Relaxed structures: Mg2Zn2S3Se

Films of Mg2Zn2S3Se with (11-20) faces were cut to different thicknesses. Each has the bulk's composition, and bare surfaces. Indices refer to the conventional cell of the ordered crystal (P3m1). The in-plane lattice was held at the bulk's, and all atoms relaxed.

The (11-20) surface of Mg2Zn2S3Se (P3m1), 3.9 Å film, relaxed in r2SCAN:
16
Lattice="12.9211 0 0 0 6.8549 0 0 0 14.9707" pbc="T T F"
Se 10.571 3.49 6.227
S 4.178 3.424 6.339
S 7.501 1.077 6.397
S 0.861 5.747 6.54
Mg 6.427 3.088 7.001
Zn 12.754 3.806 7.096
Zn 9.565 1.541 7.177
Mg 3.058 5.249 7.315
Mg 3.058 1.821 7.656
Zn 9.565 4.968 7.793
Zn 12.754 0.378 7.875
Mg 6.427 6.515 7.97
S 0.861 2.319 8.43
S 7.501 4.504 8.573
S 4.178 6.851 8.632
Se 10.571 0.063 8.744

The (11-20) surface of Mg2Zn2S3Se (P3m1), 3.9 Å film, relaxed in PBEsol:
16
Lattice="12.8792 0 0 0 6.8247 0 0 0 14.9707" pbc="T T F"
Se 10.534 3.484 6.224
S 4.168 3.412 6.317
S 7.486 1.075 6.369
S 0.859 5.723 6.539
Mg 6.407 3.072 7.026
Zn 12.708 3.791 7.103
Zn 9.532 1.54 7.179
Mg 3.041 5.203 7.357
Mg 3.041 1.791 7.614
Zn 9.532 4.953 7.791
Zn 12.708 0.378 7.868
Mg 6.407 6.484 7.944
S 0.859 2.311 8.432
S 7.486 4.487 8.601
Se 10.534 0.072 8.746
S 4.168 6.824 8.654

The (11-20) surface of Mg2Zn2S3Se (P3m1), 5.9 Å film, relaxed in r2SCAN:
24
Lattice="12.9211 0 0 0 6.8549 0 0 0 16.9414" pbc="T T F"
Se 10.487 3.551 6.308
S 7.389 1.014 6.381
S 4.058 3.337 6.379
S 0.786 5.78 6.497
Mg 6.388 3.137 6.704
Mg 3.122 5.458 6.777
Zn 9.53 1.462 6.877
Zn 12.767 3.771 6.937
Zn 0.151 0.001 8.471
S 0.802 2.309 8.471
Mg 3.297 2.317 8.471
S 7.377 4.476 8.471
Zn 9.738 4.482 8.471
Mg 6.669 6.821 8.471
Se 10.577 6.836 8.471
S 4.158 6.854 8.471
Zn 12.767 3.771 10.005
Zn 9.53 1.462 10.064
Mg 6.388 3.137 10.238
Mg 3.122 5.458 10.164
S 0.786 5.78 10.444
S 7.389 1.014 10.561
S 4.058 3.337 10.562
Se 10.487 3.551 10.634

The (11-20) surface of Mg2Zn2S3Se (P3m1), 5.9 Å film, relaxed in PBEsol:
24
Lattice="12.8792 0 0 0 6.8247 0 0 0 16.9414" pbc="T T F"
Se 10.45 3.553 6.31
S 7.377 1.005 6.366
S 4.035 3.299 6.365
S 0.769 5.759 6.498
Mg 6.365 3.12 6.718
Mg 3.104 5.419 6.796
Zn 9.498 1.474 6.899
Zn 12.719 3.757 6.962
S 0.794 2.289 8.471
Mg 3.291 2.305 8.471
S 7.368 4.463 8.471
Zn 9.716 4.461 8.471
Zn 0.152 6.818 8.471
S 4.161 6.819 8.471
Mg 6.672 6.808 8.471
Se 10.546 6.808 8.471
Zn 9.498 1.474 10.043
Zn 12.719 3.757 9.98
Mg 3.104 5.419 10.145
Mg 6.365 3.12 10.223
S 0.769 5.759 10.444
S 7.377 1.005 10.575
S 4.035 3.299 10.577
Se 10.45 3.553 10.631

The (11-20) surface of Mg2Zn2S3Se (P3m1), 7.9 Å film, relaxed in r2SCAN:
32
Lattice="12.9211 0 0 0 6.8549 0 0 0 18.9122" pbc="T T F"
Se 10.508 3.522 6.248
S 4.047 3.357 6.31
S 7.391 1.058 6.356
S 0.758 5.743 6.53
Mg 6.359 3.154 6.738
Mg 3.076 5.415 6.905
Zn 9.508 1.498 6.96
Zn 12.733 3.752 7.046
Mg 3.283 2.281 8.326
Zn 9.703 4.543 8.305
Zn 0.092 0.025 8.408
Mg 6.611 6.832 8.367
Se 10.54 0.008 8.534
S 0.81 2.293 8.513
S 7.361 4.513 8.458
S 4.129 6.845 8.529
S 4.129 3.418 10.384
Se 10.54 3.435 10.379
S 0.81 5.721 10.399
S 7.361 1.086 10.454
Mg 6.611 3.404 10.546
Zn 0.092 3.452 10.505
Zn 9.703 1.116 10.607
Mg 3.283 5.709 10.586
Zn 12.733 0.324 11.866
Mg 3.076 1.988 12.008
Zn 9.508 4.925 11.952
Mg 6.359 6.581 12.175
S 0.758 2.316 12.383
S 7.391 4.486 12.556
S 4.047 6.784 12.602
Se 10.508 0.094 12.664

The (11-20) surface of Mg2Zn2S3Se (P3m1), 7.9 Å film, relaxed in PBEsol:
32
Lattice="12.8792 0 0 0 6.8247 0 0 0 18.9122" pbc="T T F"
S 7.377 1.054 6.343
S 4.021 3.325 6.291
Se 10.474 3.519 6.254
S 0.742 5.721 6.538
Mg 6.329 3.136 6.763
Mg 3.055 5.37 6.949
Zn 9.473 1.509 6.984
Zn 12.684 3.739 7.078
Mg 3.271 2.264 8.317
Zn 9.68 4.525 8.309
Zn 0.09 0.02 8.417
Mg 6.608 6.815 8.363
Se 10.507 0.013 8.542
S 0.8 2.277 8.525
S 7.353 4.5 8.464
S 4.129 6.811 8.549
S 7.353 1.088 10.449
S 4.129 3.399 10.363
Se 10.507 3.425 10.37
S 0.8 5.689 10.387
Zn 0.09 3.433 10.496
Mg 6.608 3.402 10.549
Zn 9.68 1.113 10.603
Mg 3.271 5.676 10.595
Zn 12.684 0.326 11.834
Zn 9.473 4.921 11.928
Mg 3.055 1.958 11.963
Mg 6.329 6.549 12.149
S 0.742 2.308 12.374
S 7.377 4.466 12.57
S 4.021 6.737 12.621
Se 10.474 0.107 12.658

The (11-20) surface of Mg2Zn2S3Se (P3m1), 9.9 Å film, relaxed in r2SCAN:
40
Lattice="12.9211 0 0 0 6.8549 0 0 0 20.8829" pbc="T T F"
S 7.376 1.051 6.327
S 4.02 3.341 6.331
Se 10.496 3.535 6.271
S 0.739 5.745 6.562
Mg 6.341 3.144 6.702
Mg 3.064 5.424 6.843
Zn 9.496 1.493 6.905
Zn 12.723 3.748 7.056
S 4.135 0.011 8.438
Mg 3.267 2.3 8.383
S 7.349 4.517 8.412
Zn 9.694 4.533 8.353
Mg 6.614 6.84 8.361
Zn 0.088 0.005 8.474
S 0.794 2.281 8.525
Se 10.536 6.851 8.462
S 7.335 1.098 10.441
Zn 9.678 1.144 10.441
S 4.083 3.419 10.441
Mg 6.55 3.412 10.441
Zn 0.071 3.455 10.441
Se 10.518 3.461 10.441
S 0.814 5.727 10.441
Mg 3.295 5.74 10.441
Zn 0.088 0.005 12.409
S 4.135 0.011 12.445
S 0.794 2.281 12.358
Se 10.536 6.851 12.421
Mg 3.267 2.3 12.5
S 7.349 4.517 12.471
Zn 9.694 4.533 12.53
Mg 6.614 6.84 12.522
Zn 12.723 3.748 13.827
Zn 9.496 1.493 13.978
Mg 3.064 5.424 14.04
Mg 6.341 3.144 14.181
S 0.739 5.745 14.321
S 7.376 1.051 14.555
S 4.02 3.341 14.551
Se 10.496 3.535 14.611

The (11-20) surface of Mg2Zn2S3Se (P3m1), 9.9 Å film, relaxed in PBEsol:
40
Lattice="12.8792 0 0 0 6.8247 0 0 0 20.8829" pbc="T T F"
S 7.364 1.04 6.315
S 3.992 3.305 6.32
Se 10.461 3.533 6.284
S 0.718 5.723 6.577
Mg 6.311 3.12 6.724
Zn 9.462 1.502 6.932
Mg 3.042 5.381 6.878
Zn 12.673 3.733 7.094
S 4.137 0.012 8.442
Mg 3.254 2.289 8.387
S 7.339 4.498 8.415
Zn 9.67 4.514 8.363
Mg 6.614 6.819 8.361
Zn 0.085 0.002 8.489
S 0.784 2.264 8.542
Se 10.502 6.824 8.474
S 7.324 1.1 10.441
Zn 9.651 1.148 10.441
Zn 0.072 3.442 10.441
S 4.07 3.404 10.441
Mg 6.534 3.406 10.441
Se 10.488 3.453 10.441
S 0.805 5.7 10.441
Mg 3.286 5.723 10.441
S 0.784 2.264 12.341
Zn 0.085 0.002 12.394
S 4.137 0.012 12.441
Se 10.502 6.824 12.409
Mg 3.254 2.289 12.495
S 7.339 4.498 12.468
Zn 9.67 4.514 12.52
Mg 6.614 6.819 12.522
Zn 12.673 3.733 13.789
Zn 9.462 1.502 13.951
Mg 3.042 5.381 14.005
Mg 6.311 3.12 14.159
S 0.718 5.723 14.306
S 7.364 1.04 14.568
S 3.992 3.305 14.562
Se 10.461 3.533 14.599
